Relaxed structures: RuSn2

In RuSn2, one Sn atom in 16 was replaced by Mg, Ti or Pt. All runs used one cell of 24 atoms, in which the atoms and the lattice relaxed.

Mg substituting for Sn in RuSn2 (I4/mcm), 1 in 16, relaxed in r2SCAN:
{"group": "Imm2", "cell": {"a": 9.049, "b": 11.552, "c": 8.973}, "sites": [["Mg", "2b", 0, 0.5, 0.3201], ["Ru", "8e", 0.2408, 0.128, 0.7469], ["Ru", "8e", 0.249, 0.1242, 0.2528], ["Sn", "2a", 0, 0, 0.3337], ["Sn", "2a", 0, 0, 0.6604], ["Sn", "2b", 0, 0.5, 0.6741], ["Sn", "4c", 0.1654, 0.5, 0.0052], ["Sn", "4c", 0.167, 0, 0.996], ["Sn", "4d", 0, 0.2516, 0.8405], ["Sn", "4d", 0, 0.2556, 0.169], ["Sn", "8e", 0.1627, 0.2554, 0.4979]]}

Mg substituting for Sn in RuSn2 (I4/mcm), 1 in 16, relaxed in PBEsol:
{"group": "Imm2", "cell": {"a": 9.02, "b": 11.419, "c": 8.944}, "sites": [["Mg", "2b", 0, 0.5, 0.3237], ["Ru", "8e", 0.2413, 0.1275, 0.7472], ["Ru", "8e", 0.2488, 0.1244, 0.2524], ["Sn", "2a", 0, 0, 0.3346], ["Sn", "2a", 0, 0, 0.66], ["Sn", "2b", 0, 0.5, 0.6701], ["Sn", "4c", 0.1646, 0.5, 0.0045], ["Sn", "4c", 0.1654, 0, 0.9967], ["Sn", "4d", 0, 0.2517, 0.8406], ["Sn", "4d", 0, 0.2554, 0.1681], ["Sn", "8e", 0.1623, 0.2547, 0.4983]]}

Mg substituting for Sn in RuSn2 (I4/mcm), 1 in 16, relaxed in HSE06:
{"group": "Imm2", "cell": {"a": 8.975, "b": 11.557, "c": 8.908}, "sites": [["Mg", "2b", 0, 0.5, 0.319], ["Ru", "8e", 0.2413, 0.1277, 0.7473], ["Ru", "8e", 0.2496, 0.1243, 0.2518], ["Sn", "2a", 0, 0, 0.3318], ["Sn", "2a", 0, 0, 0.6615], ["Sn", "2b", 0, 0.5, 0.6794], ["Sn", "4c", 0.1666, 0.5, 0.0047], ["Sn", "4c", 0.1678, 0, 0.9965], ["Sn", "4d", 0, 0.2507, 0.839], ["Sn", "4d", 0, 0.2553, 0.1699], ["Sn", "8e", 0.1643, 0.2539, 0.4979]]}

Ti substituting for Sn in RuSn2 (I4/mcm), 1 in 16, relaxed in r2SCAN:
{"group": "Imm2", "cell": {"a": 9.027, "b": 11.536, "c": 8.939}, "sites": [["Ru", "8e", 0.2481, 0.1259, 0.7506], ["Ru", "8e", 0.2492, 0.3757, 0.7543], ["Sn", "2a", 0, 0, 0.3388], ["Sn", "2a", 0, 0, 0.6653], ["Sn", "2b", 0, 0.5, 0.6489], ["Sn", "4c", 0.164, 0.5, 0.004], ["Sn", "4c", 0.1683, 0, 0.9985], ["Sn", "4d", 0, 0.2527, 0.1707], ["Sn", "4d", 0, 0.2536, 0.8418], ["Sn", "8e", 0.163, 0.2545, 0.5005], ["Ti", "2b", 0, 0.5, 0.295]]}

Ti substituting for Sn in RuSn2 (I4/mcm), 1 in 16, relaxed in PBEsol:
{"group": "Imm2", "cell": {"a": 8.991, "b": 11.411, "c": 8.909}, "sites": [["Ru", "8e", 0.2486, 0.1257, 0.7508], ["Ru", "8e", 0.2494, 0.3756, 0.7541], ["Sn", "2a", 0, 0, 0.3396], ["Sn", "2a", 0, 0, 0.665], ["Sn", "2b", 0, 0.5, 0.6476], ["Sn", "4c", 0.1631, 0.5, 0.0035], ["Sn", "4c", 0.167, 0, 0.9989], ["Sn", "4d", 0, 0.2525, 0.1698], ["Sn", "4d", 0, 0.2534, 0.842], ["Sn", "8e", 0.1626, 0.2538, 0.5008], ["Ti", "2b", 0, 0.5, 0.2966]]}

Ti substituting for Sn in RuSn2 (I4/mcm), 1 in 16, relaxed in HSE06:
{"group": "Imm2", "cell": {"a": 8.961, "b": 11.514, "c": 8.88}, "sites": [["Ru", "8e", 0.2485, 0.1257, 0.7509], ["Ru", "8e", 0.249, 0.3756, 0.754], ["Sn", "2a", 0, 0, 0.3379], ["Sn", "2a", 0, 0, 0.6658], ["Sn", "2b", 0, 0.5, 0.6508], ["Sn", "4c", 0.1649, 0.5, 0.0035], ["Sn", "4c", 0.1687, 0, 0.9989], ["Sn", "4d", 0, 0.2526, 0.1713], ["Sn", "4d", 0, 0.2535, 0.8405], ["Sn", "8e", 0.1643, 0.2538, 0.5007], ["Ti", "2b", 0, 0.5, 0.2946]]}

Pt substituting for Sn in RuSn2 (I4/mcm), 1 in 16, relaxed in r2SCAN:
{"group": "Imm2", "cell": {"a": 9.037, "b": 11.56, "c": 8.882}, "sites": [["Pt", "2b", 0, 0.5, 0.3241], ["Ru", "8e", 0.243, 0.1253, 0.7527], ["Ru", "8e", 0.2461, 0.3756, 0.7484], ["Sn", "2a", 0, 0, 0.3308], ["Sn", "2a", 0, 0, 0.6621], ["Sn", "2b", 0, 0.5, 0.6434], ["Sn", "4c", 0.1616, 0.5, 0.0056], ["Sn", "4c", 0.1694, 0, 0.9991], ["Sn", "4d", 0, 0.2522, 0.84], ["Sn", "4d", 0, 0.259, 0.1746], ["Sn", "8e", 0.1634, 0.2502, 0.4991]]}

Pt substituting for Sn in RuSn2 (I4/mcm), 1 in 16, relaxed in PBEsol:
{"group": "Imm2", "cell": {"a": 8.999, "b": 11.421, "c": 8.86}, "sites": [["Pt", "2b", 0, 0.5, 0.3223], ["Ru", "8e", 0.2436, 0.1253, 0.7525], ["Ru", "8e", 0.247, 0.3755, 0.7489], ["Sn", "2a", 0, 0, 0.3324], ["Sn", "2a", 0, 0, 0.6621], ["Sn", "2b", 0, 0.5, 0.6423], ["Sn", "4c", 0.1614, 0.5, 0.0051], ["Sn", "4c", 0.1675, 0, 0.9994], ["Sn", "4d", 0, 0.2523, 0.8409], ["Sn", "4d", 0, 0.2588, 0.1733], ["Sn", "8e", 0.1627, 0.2506, 0.4994]]}

Pt substituting for Sn in RuSn2 (I4/mcm), 1 in 16, relaxed in HSE06:
{"group": "Imm2", "cell": {"a": 8.991, "b": 11.553, "c": 8.8}, "sites": [["Pt", "2b", 0, 0.5, 0.3199], ["Ru", "8e", 0.2415, 0.1255, 0.7526], ["Ru", "8e", 0.2455, 0.3757, 0.7487], ["Sn", "2a", 0, 0, 0.3294], ["Sn", "2a", 0, 0, 0.6623], ["Sn", "2b", 0, 0.5, 0.6449], ["Sn", "4c", 0.1625, 0.5, 0.0065], ["Sn", "4c", 0.171, 0, 0.9992], ["Sn", "4d", 0, 0.2527, 0.8384], ["Sn", "4d", 0, 0.2596, 0.1771], ["Sn", "8e", 0.1655, 0.2503, 0.499]]}
